Relaxed structures: Y4SiAs2Se

In Y4SiAs2Se, one Se atom in 8 was replaced by Sb or Bi. All runs used one cell of 64 atoms, in which the atoms and the lattice relaxed.

Y4SiAs2Se (I-4m2), relaxed in HSEsol:
{"group": "I-4m2", "cell": {"a": 5.755, "c": 11.509}, "sites": [["As", "2b", 0, 0, 0.5], ["As", "2c", 0, 0.5, 0.25], ["Se", "2d", 0, 0.5, 0.75], ["Si", "2a", 0, 0, 0], ["Y", "4e", 0, 0, 0.2491], ["Y", "4f", 0, 0.5, 0.0032]]}

Sb substituting for Se in Y4SiAs2Se (I-4m2), 1 in 8, relaxed in r2SCAN:
{"group": "P-4m2", "cell": {"a": 11.667, "c": 11.676}, "sites": [["As", "1c", 0.5, 0.5, 0.5], ["As", "1d", 0, 0, 0.5], ["As", "2g", 0, 0.5, 0.4998], ["As", "4h", 0.2486, 0.2486, 0], ["As", "4j", 0, 0.2499, 0.2501], ["As", "4k", 0.2489, 0.5, 0.7483], ["Sb", "1b", 0.5, 0.5, 0], ["Se", "1a", 0, 0, 0], ["Se", "2g", 0, 0.5, 0.9999], ["Se", "4i", 0.2498, 0.2498, 0.5], ["Si", "4j", 0, 0.2498, 0.7496], ["Si", "4k", 0.2488, 0.5, 0.2513], ["Y", "2e", 0, 0, 0.254], ["Y", "2f", 0.5, 0.5, 0.2571], ["Y", "2g", 0, 0.5, 0.2543], ["Y", "2g", 0, 0.5, 0.7454], ["Y", "4j", 0, 0.2494, 0.9984], ["Y", "4j", 0, 0.25, 0.5015], ["Y", "4k", 0.2461, 0.5, 0.0006], ["Y", "4k", 0.2494, 0.5, 0.4985], ["Y", "8l", 0.2498, 0.2498, 0.2463]]}

Sb substituting for Se in Y4SiAs2Se (I-4m2), 1 in 8, relaxed in PBEsol:
{"group": "P-4m2", "cell": {"a": 11.504, "c": 11.513}, "sites": [["As", "1c", 0.5, 0.5, 0.5], ["As", "1d", 0, 0, 0.5], ["As", "2g", 0, 0.5, 0.4998], ["As", "4h", 0.2488, 0.2488, 0], ["As", "4j", 0, 0.2499, 0.2501], ["As", "4k", 0.2492, 0.5, 0.7485], ["Sb", "1b", 0.5, 0.5, 0], ["Se", "1a", 0, 0, 0], ["Se", "2g", 0, 0.5, 0.9999], ["Se", "4i", 0.2498, 0.2498, 0.5], ["Si", "4j", 0, 0.2498, 0.7497], ["Si", "4k", 0.249, 0.5, 0.2509], ["Y", "2e", 0, 0, 0.253], ["Y", "2f", 0.5, 0.5, 0.257], ["Y", "2g", 0, 0.5, 0.2533], ["Y", "2g", 0, 0.5, 0.7463], ["Y", "4j", 0, 0.2493, 0.9995], ["Y", "4j", 0, 0.25, 0.5003], ["Y", "4k", 0.2453, 0.5, 0.9996], ["Y", "4k", 0.2494, 0.5, 0.4996], ["Y", "8l", 0.2498, 0.2498, 0.7526]]}

Sb substituting for Se in Y4SiAs2Se (I-4m2), 1 in 8, relaxed in HSE06:
{"group": "P-4m2", "cell": {"a": 11.641, "c": 11.65}, "sites": [["As", "1c", 0.5, 0.5, 0.5], ["As", "1d", 0, 0, 0.5], ["As", "2g", 0, 0.5, 0.4999], ["As", "4h", 0.2486, 0.2486, 0], ["As", "4j", 0, 0.2499, 0.2501], ["As", "4k", 0.249, 0.5, 0.7483], ["Sb", "1b", 0.5, 0.5, 0], ["Se", "1a", 0, 0, 0], ["Se", "2g", 0, 0.5, 0], ["Se", "4i", 0.2498, 0.2498, 0.5], ["Si", "4j", 0, 0.2498, 0.7496], ["Si", "4k", 0.2488, 0.5, 0.2513], ["Y", "2e", 0, 0, 0.2539], ["Y", "2f", 0.5, 0.5, 0.257], ["Y", "2g", 0, 0.5, 0.2543], ["Y", "2g", 0, 0.5, 0.7455], ["Y", "4j", 0, 0.2493, 0.9983], ["Y", "4j", 0, 0.25, 0.5016], ["Y", "4k", 0.2461, 0.5, 0.0007], ["Y", "4k", 0.2494, 0.5, 0.4984], ["Y", "8l", 0.2498, 0.2498, 0.2464]]}

Bi substituting for Se in Y4SiAs2Se (I-4m2), 1 in 8, relaxed in r2SCAN:
{"group": "P-4m2", "cell": {"a": 11.674, "c": 11.683}, "sites": [["As", "1c", 0.5, 0.5, 0.5], ["As", "1d", 0, 0, 0.5], ["As", "2g", 0, 0.5, 0.4998], ["As", "4h", 0.2484, 0.2484, 0], ["As", "4j", 0, 0.2499, 0.2501], ["As", "4k", 0.2489, 0.5, 0.7482], ["Bi", "1b", 0.5, 0.5, 0], ["Se", "1a", 0, 0, 0], ["Se", "2g", 0, 0.5, 0], ["Se", "4i", 0.2498, 0.2498, 0.5], ["Si", "4j", 0, 0.2498, 0.7496], ["Si", "4k", 0.2487, 0.5, 0.2514], ["Y", "2e", 0, 0, 0.2541], ["Y", "2f", 0.5, 0.5, 0.259], ["Y", "2g", 0, 0.5, 0.2546], ["Y", "2g", 0, 0.5, 0.7451], ["Y", "4j", 0, 0.249, 0.9983], ["Y", "4j", 0, 0.2499, 0.5015], ["Y", "4k", 0.244, 0.5, 0.0006], ["Y", "4k", 0.2491, 0.5, 0.4985], ["Y", "8l", 0.2497, 0.2497, 0.2463]]}

Bi substituting for Se in Y4SiAs2Se (I-4m2), 1 in 8, relaxed in PBEsol:
{"group": "P-4m2", "cell": {"a": 11.512, "c": 11.52}, "sites": [["As", "1c", 0.5, 0.5, 0.5], ["As", "1d", 0, 0, 0.5], ["As", "2g", 0, 0.5, 0.4997], ["As", "4h", 0.2488, 0.2488, 0], ["As", "4j", 0, 0.2499, 0.2501], ["As", "4k", 0.2491, 0.5, 0.7484], ["Bi", "1b", 0.5, 0.5, 0], ["Se", "1a", 0, 0, 0], ["Se", "2g", 0, 0.5, 0.9999], ["Se", "4i", 0.2498, 0.2498, 0.5], ["Si", "4j", 0, 0.2498, 0.7496], ["Si", "4k", 0.2489, 0.5, 0.251], ["Y", "2e", 0, 0, 0.2531], ["Y", "2f", 0.5, 0.5, 0.259], ["Y", "2g", 0, 0.5, 0.2536], ["Y", "2g", 0, 0.5, 0.7461], ["Y", "4j", 0, 0.249, 0.9994], ["Y", "4j", 0, 0.2499, 0.5003], ["Y", "4k", 0.243, 0.5, 0.9996], ["Y", "4k", 0.2491, 0.5, 0.4996], ["Y", "8l", 0.2497, 0.2498, 0.7526]]}

Bi substituting for Se in Y4SiAs2Se (I-4m2), 1 in 8, relaxed in HSE06:
{"group": "P-4m2", "cell": {"a": 11.649, "c": 11.657}, "sites": [["As", "1c", 0.5, 0.5, 0.5], ["As", "1d", 0, 0, 0.5], ["As", "2g", 0, 0.5, 0.4999], ["As", "4h", 0.2485, 0.2485, 0], ["As", "4j", 0, 0.2499, 0.2501], ["As", "4k", 0.2489, 0.5, 0.7482], ["Bi", "1b", 0.5, 0.5, 0], ["Se", "1a", 0, 0, 0], ["Se", "2g", 0, 0.5, 0], ["Se", "4i", 0.2498, 0.2498, 0.5], ["Si", "4j", 0, 0.2498, 0.7496], ["Si", "4k", 0.2487, 0.5, 0.2514], ["Y", "2e", 0, 0, 0.254], ["Y", "2f", 0.5, 0.5, 0.2589], ["Y", "2g", 0, 0.5, 0.2546], ["Y", "2g", 0, 0.5, 0.7452], ["Y", "4j", 0, 0.249, 0.9982], ["Y", "4j", 0, 0.2499, 0.5016], ["Y", "4k", 0.244, 0.5, 0.0007], ["Y", "4k", 0.2491, 0.5, 0.4984], ["Y", "8l", 0.2497, 0.2498, 0.2465]]}

Bi substituting for Se in Y4SiAs2Se (I-4m2), 1 in 8, relaxed in HSEsol:
{"group": "P-4m2", "cell": {"a": 11.544, "c": 11.553}, "sites": [["As", "1c", 0.5, 0.5, 0.5], ["As", "1d", 0, 0, 0.5], ["As", "2g", 0, 0.5, 0.4998], ["As", "4h", 0.2486, 0.2486, 0], ["As", "4j", 0, 0.2499, 0.2501], ["As", "4k", 0.249, 0.5, 0.7483], ["Bi", "1b", 0.5, 0.5, 0], ["Se", "1a", 0, 0, 0], ["Se", "2g", 0, 0.5, 0], ["Se", "4i", 0.2498, 0.2498, 0.5], ["Si", "4j", 0, 0.2498, 0.7496], ["Si", "4k", 0.2488, 0.5, 0.2513], ["Y", "2e", 0, 0, 0.2536], ["Y", "2f", 0.5, 0.5, 0.2588], ["Y", "2g", 0, 0.5, 0.2541], ["Y", "2g", 0, 0.5, 0.7456], ["Y", "4j", 0, 0.249, 0.9988], ["Y", "4j", 0, 0.25, 0.501], ["Y", "4k", 0.2437, 0.5, 0.0001], ["Y", "4k", 0.2491, 0.5, 0.499], ["Y", "8l", 0.2497, 0.2497, 0.2469]]}
